Relaxed structures: Mo2SSe3

In Mo2SSe3, every Mo atom was replaced by Ti, Zr, W or Re. Each began in the structure of Mo2SSe3, and the atoms and the lattice relaxed within its symmetry.

Ti2SSe3 (P3m1), relaxed in PBE+D3(BJ) (VASP):
{"group": "P3m1", "cell": {"a": 3.415, "c": 24.245}, "sites": [["S", "1b", "1/3", "2/3", 0.8099], ["S", "1c", "2/3", "1/3", 0.5642], ["Se", "1b", "1/3", "2/3", 0.3118], ["Se", "1b", "1/3", "2/3", 0.4454], ["Se", "1b", "1/3", "2/3", 0.9369], ["Se", "1c", "2/3", "1/3", 0.0572], ["Se", "1c", "2/3", "1/3", 0.1908], ["Se", "1c", "2/3", "1/3", 0.6914], ["Ti", "1b", "1/3", "2/3", 0.124], ["Ti", "1b", "1/3", "2/3", 0.6221], ["Ti", "1c", "2/3", "1/3", 0.3788], ["Ti", "1c", "2/3", "1/3", 0.8676]]}

Zr2SSe3 (P3m1), relaxed in PBE+D3(BJ) (VASP):
{"group": "P3m1", "cell": {"a": 3.633, "c": 24.856}, "sites": [["S", "1b", "1/3", "2/3", 0.8078], ["S", "1c", "2/3", "1/3", 0.5628], ["Se", "1b", "1/3", "2/3", 0.3109], ["Se", "1b", "1/3", "2/3", 0.4473], ["Se", "1b", "1/3", "2/3", 0.9375], ["Se", "1c", "2/3", "1/3", 0.0559], ["Se", "1c", "2/3", "1/3", 0.1922], ["Se", "1c", "2/3", "1/3", 0.6926], ["Zr", "1b", "1/3", "2/3", 0.124], ["Zr", "1b", "1/3", "2/3", 0.6225], ["Zr", "1c", "2/3", "1/3", 0.3791], ["Zr", "1c", "2/3", "1/3", 0.8673]]}

Ti2SSe3 (P3m1), held on the lattice of Mo2SSe3, relaxed in PBE+D3(BJ) (VASP):
{"group": "P3m1", "cell": {"a": 3.244, "c": 25.117}, "sites": [["S", "1b", "1/3", "2/3", 0.809], ["S", "1c", "2/3", "1/3", 0.5637], ["Se", "1b", "1/3", "2/3", 0.3122], ["Se", "1b", "1/3", "2/3", 0.4464], ["Se", "1b", "1/3", "2/3", 0.936], ["Se", "1c", "2/3", "1/3", 0.0574], ["Se", "1c", "2/3", "1/3", 0.1915], ["Se", "1c", "2/3", "1/3", 0.6908], ["Ti", "1b", "1/3", "2/3", 0.1243], ["Ti", "1b", "1/3", "2/3", 0.622], ["Ti", "1c", "2/3", "1/3", 0.3793], ["Ti", "1c", "2/3", "1/3", 0.8672]]}
